Relaxed structures: In3Ga2AlN6

In In3Ga2AlN6, one Ga atom in 6 (site 2 of 2) was replaced by Fe, Cd or Sn. All runs used one cell of 36 atoms, in which the atoms and the lattice relaxed.

In3Ga2AlN6 (P3m1), relaxed in r2SCAN:
{"group": "P3m1", "cell": {"a": 3.343, "c": 16.462}, "sites": [["Al", "1b", "1/3", "2/3", 0.0148], ["Ga", "1b", "1/3", "2/3", 0.3195], ["Ga", "1c", "2/3", "1/3", 0.1656], ["In", "1b", "1/3", "2/3", 0.6677], ["In", "1c", "2/3", "1/3", 0.4864], ["In", "1c", "2/3", "1/3", 0.8493], ["N", "1b", "1/3", "2/3", 0.129], ["N", "1b", "1/3", "2/3", 0.4365], ["N", "1b", "1/3", "2/3", 0.7983], ["N", "1c", "2/3", "1/3", 0.2837], ["N", "1c", "2/3", "1/3", 0.6169], ["N", "1c", "2/3", "1/3", 0.9823]]}

In3Ga2AlN6 (P3m1), relaxed in r2SCAN+rVV10:
{"group": "P3m1", "cell": {"a": 3.334, "c": 16.433}, "sites": [["Al", "1c", "2/3", "1/3", 0.9852], ["Ga", "1b", "1/3", "2/3", 0.8344], ["Ga", "1c", "2/3", "1/3", 0.6805], ["In", "1b", "1/3", "2/3", 0.1507], ["In", "1b", "1/3", "2/3", 0.5135], ["In", "1c", "2/3", "1/3", 0.3322], ["N", "1b", "1/3", "2/3", 0.0177], ["N", "1b", "1/3", "2/3", 0.3832], ["N", "1b", "1/3", "2/3", 0.7162], ["N", "1c", "2/3", "1/3", 0.2018], ["N", "1c", "2/3", "1/3", 0.5636], ["N", "1c", "2/3", "1/3", 0.871]]}

Fe substituting for Ga (site 2 of 2) in In3Ga2AlN6 (P3m1), 1 in 6, spin-polarized, relaxed in r2SCAN:
{"group": "P31m", "cell": {"a": 5.799, "c": 16.443}, "sites": [["Al", "1a", 0, 0, 0.0152], ["Al", "2b", "1/3", "2/3", 0.0148], ["Fe", "1a", 0, 0, 0.3178], ["Ga", "2b", "1/3", "2/3", 0.3195], ["Ga", "3c", 0, 0.3346, 0.1659], ["In", "1a", 0, 0, 0.6677], ["In", "2b", "1/3", "2/3", 0.6676], ["In", "3c", 0, 0.3331, 0.4863], ["In", "3c", 0, 0.3333, 0.8492], ["N", "1a", 0, 0, 0.1297], ["N", "1a", 0, 0, 0.4348], ["N", "1a", 0, 0, 0.7984], ["N", "2b", "1/3", "2/3", 0.1289], ["N", "2b", "1/3", "2/3", 0.4369], ["N", "2b", "1/3", "2/3", 0.7983], ["N", "3c", 0, 0.3331, 0.617], ["N", "3c", 0, 0.3332, 0.9824], ["N", "3c", 0, 0.3388, 0.284]]}

Fe substituting for Ga (site 2 of 2) in In3Ga2AlN6 (P3m1), 1 in 6, spin-polarized, relaxed in PBEsol:
{"group": "P31m", "cell": {"a": 5.788, "c": 16.429}, "sites": [["Al", "1a", 0, 0, 0.0145], ["Al", "2b", "1/3", "2/3", 0.0145], ["Fe", "1a", 0, 0, 0.3173], ["Ga", "2b", "1/3", "2/3", 0.3197], ["Ga", "3c", 0, 0.3338, 0.1658], ["In", "1a", 0, 0, 0.6682], ["In", "2b", "1/3", "2/3", 0.6677], ["In", "3c", 0, 0.3323, 0.4867], ["In", "3c", 0, 0.3335, 0.8493], ["N", "1a", 0, 0, 0.1295], ["N", "1a", 0, 0, 0.4331], ["N", "1a", 0, 0, 0.7985], ["N", "2b", "1/3", "2/3", 0.1293], ["N", "2b", "1/3", "2/3", 0.4372], ["N", "2b", "1/3", "2/3", 0.7981], ["N", "3c", 0, 0.3328, 0.617], ["N", "3c", 0, 0.3334, 0.9823], ["N", "3c", 0, 0.3365, 0.2843]]}

Fe substituting for Ga (site 2 of 2) in In3Ga2AlN6 (P3m1), 1 in 6, spin-polarized, relaxed in r2SCAN+rVV10:
{"group": "P31m", "cell": {"a": 5.784, "c": 16.414}, "sites": [["Al", "1a", 0, 0, 0.0151], ["Al", "2b", "1/3", "2/3", 0.0148], ["Fe", "1a", 0, 0, 0.3177], ["Ga", "2b", "1/3", "2/3", 0.3195], ["Ga", "3c", 0, 0.3346, 0.1659], ["In", "1a", 0, 0, 0.6678], ["In", "2b", "1/3", "2/3", 0.6676], ["In", "3c", 0, 0.333, 0.4863], ["In", "3c", 0, 0.3333, 0.8493], ["N", "1a", 0, 0, 0.1297], ["N", "1a", 0, 0, 0.4346], ["N", "1a", 0, 0, 0.7983], ["N", "2b", "1/3", "2/3", 0.129], ["N", "2b", "1/3", "2/3", 0.4368], ["N", "2b", "1/3", "2/3", 0.7982], ["N", "3c", 0, 0.3331, 0.6169], ["N", "3c", 0, 0.3332, 0.9824], ["N", "3c", 0, 0.3388, 0.284]]}

Cd substituting for Ga (site 2 of 2) in In3Ga2AlN6 (P3m1), 1 in 6, relaxed in r2SCAN:
{"group": "P31m", "cell": {"a": 5.829, "c": 16.556}, "sites": [["Al", "1a", 0, 0, 0.0154], ["Al", "2b", "1/3", "2/3", 0.0126], ["Cd", "1a", 0, 0, 0.3162], ["Ga", "2b", "1/3", "2/3", 0.3187], ["Ga", "3c", 0, 0.3412, 0.1638], ["In", "1a", 0, 0, 0.6661], ["In", "2b", "1/3", "2/3", 0.6708], ["In", "3c", 0, 0.3307, 0.8491], ["In", "3c", 0, 0.338, 0.4892], ["N", "1a", 0, 0, 0.13], ["N", "1a", 0, 0, 0.4496], ["N", "1a", 0, 0, 0.7965], ["N", "2b", "1/3", "2/3", 0.1252], ["N", "2b", "1/3", "2/3", 0.437], ["N", "2b", "1/3", "2/3", 0.8001], ["N", "3c", 0, 0.3318, 0.9811], ["N", "3c", 0, 0.3376, 0.6195], ["N", "3c", 0, 0.3724, 0.2798]]}

Cd substituting for Ga (site 2 of 2) in In3Ga2AlN6 (P3m1), 1 in 6, relaxed in PBEsol:
{"group": "P31m", "cell": {"a": 5.818, "c": 16.537}, "sites": [["Al", "1a", 0, 0, 0.0149], ["Al", "2b", "1/3", "2/3", 0.0122], ["Cd", "1a", 0, 0, 0.3166], ["Ga", "2b", "1/3", "2/3", 0.3189], ["Ga", "3c", 0, 0.3404, 0.1637], ["In", "1a", 0, 0, 0.6663], ["In", "2b", "1/3", "2/3", 0.6708], ["In", "3c", 0, 0.3307, 0.8491], ["In", "3c", 0, 0.3378, 0.4894], ["N", "1a", 0, 0, 0.1298], ["N", "1a", 0, 0, 0.4492], ["N", "1a", 0, 0, 0.7965], ["N", "2b", "1/3", "2/3", 0.1254], ["N", "2b", "1/3", "2/3", 0.4373], ["N", "2b", "1/3", "2/3", 0.8], ["N", "3c", 0, 0.3318, 0.9808], ["N", "3c", 0, 0.3374, 0.6195], ["N", "3c", 0, 0.37, 0.2801]]}

Cd substituting for Ga (site 2 of 2) in In3Ga2AlN6 (P3m1), 1 in 6, relaxed in r2SCAN+rVV10:
{"group": "P31m", "cell": {"a": 5.813, "c": 16.525}, "sites": [["Al", "1a", 0, 0, 0.0155], ["Al", "2b", "1/3", "2/3", 0.0126], ["Cd", "1a", 0, 0, 0.3163], ["Ga", "2b", "1/3", "2/3", 0.3187], ["Ga", "3c", 0, 0.341, 0.1638], ["In", "1a", 0, 0, 0.666], ["In", "2b", "1/3", "2/3", 0.6709], ["In", "3c", 0, 0.3305, 0.8492], ["In", "3c", 0, 0.3381, 0.4892], ["N", "1a", 0, 0, 0.1301], ["N", "1a", 0, 0, 0.4494], ["N", "1a", 0, 0, 0.7963], ["N", "2b", "1/3", "2/3", 0.1253], ["N", "2b", "1/3", "2/3", 0.4369], ["N", "2b", "1/3", "2/3", 0.8001], ["N", "3c", 0, 0.3317, 0.9811], ["N", "3c", 0, 0.3377, 0.6193], ["N", "3c", 0, 0.3722, 0.2798]]}

Sn substituting for Ga (site 2 of 2) in In3Ga2AlN6 (P3m1), 1 in 6, relaxed in r2SCAN:
{"group": "P31m", "cell": {"a": 5.82, "c": 16.593}, "sites": [["Al", "1a", 0, 0, 0.0142], ["Al", "2b", "1/3", "2/3", 0.0127], ["Ga", "2b", "1/3", "2/3", 0.32], ["Ga", "3c", 0, 0.338, 0.1604], ["In", "1a", 0, 0, 0.6688], ["In", "2b", "1/3", "2/3", 0.6705], ["In", "3c", 0, 0.3322, 0.8494], ["In", "3c", 0, 0.3394, 0.4903], ["N", "1a", 0, 0, 0.1299], ["N", "1a", 0, 0, 0.4412], ["N", "1a", 0, 0, 0.7989], ["N", "2b", "1/3", "2/3", 0.1271], ["N", "2b", "1/3", "2/3", 0.4353], ["N", "2b", "1/3", "2/3", 0.8003], ["N", "3c", 0, 0.3325, 0.9838], ["N", "3c", 0, 0.3346, 0.6185], ["N", "3c", 0, 0.3481, 0.28], ["Sn", "1a", 0, 0, 0.3179]]}

Sn substituting for Ga (site 2 of 2) in In3Ga2AlN6 (P3m1), 1 in 6, relaxed in PBEsol:
{"group": "P31m", "cell": {"a": 5.815, "c": 16.559}, "sites": [["Al", "1a", 0, 0, 0.0136], ["Al", "2b", "1/3", "2/3", 0.012], ["Ga", "2b", "1/3", "2/3", 0.3202], ["Ga", "3c", 0, 0.3379, 0.1602], ["In", "1a", 0, 0, 0.6689], ["In", "2b", "1/3", "2/3", 0.6705], ["In", "3c", 0, 0.3322, 0.8492], ["In", "3c", 0, 0.3394, 0.4907], ["N", "1a", 0, 0, 0.1299], ["N", "1a", 0, 0, 0.4418], ["N", "1a", 0, 0, 0.7988], ["N", "2b", "1/3", "2/3", 0.127], ["N", "2b", "1/3", "2/3", 0.4359], ["N", "2b", "1/3", "2/3", 0.8002], ["N", "3c", 0, 0.3324, 0.9833], ["N", "3c", 0, 0.3346, 0.6188], ["N", "3c", 0, 0.3486, 0.2802], ["Sn", "1a", 0, 0, 0.318]]}

Sn substituting for Ga (site 2 of 2) in In3Ga2AlN6 (P3m1), 1 in 6, relaxed in r2SCAN+rVV10:
{"group": "P31m", "cell": {"a": 5.804, "c": 16.563}, "sites": [["Al", "1a", 0, 0, 0.0142], ["Al", "2b", "1/3", "2/3", 0.0126], ["Ga", "2b", "1/3", "2/3", 0.32], ["Ga", "3c", 0, 0.338, 0.1604], ["In", "1a", 0, 0, 0.6688], ["In", "2b", "1/3", "2/3", 0.6706], ["In", "3c", 0, 0.3321, 0.8495], ["In", "3c", 0, 0.3395, 0.4904], ["N", "1a", 0, 0, 0.13], ["N", "1a", 0, 0, 0.4411], ["N", "1a", 0, 0, 0.7987], ["N", "2b", "1/3", "2/3", 0.1271], ["N", "2b", "1/3", "2/3", 0.4352], ["N", "2b", "1/3", "2/3", 0.8003], ["N", "3c", 0, 0.3325, 0.9838], ["N", "3c", 0, 0.3347, 0.6184], ["N", "3c", 0, 0.3483, 0.28], ["Sn", "1a", 0, 0, 0.3179]]}
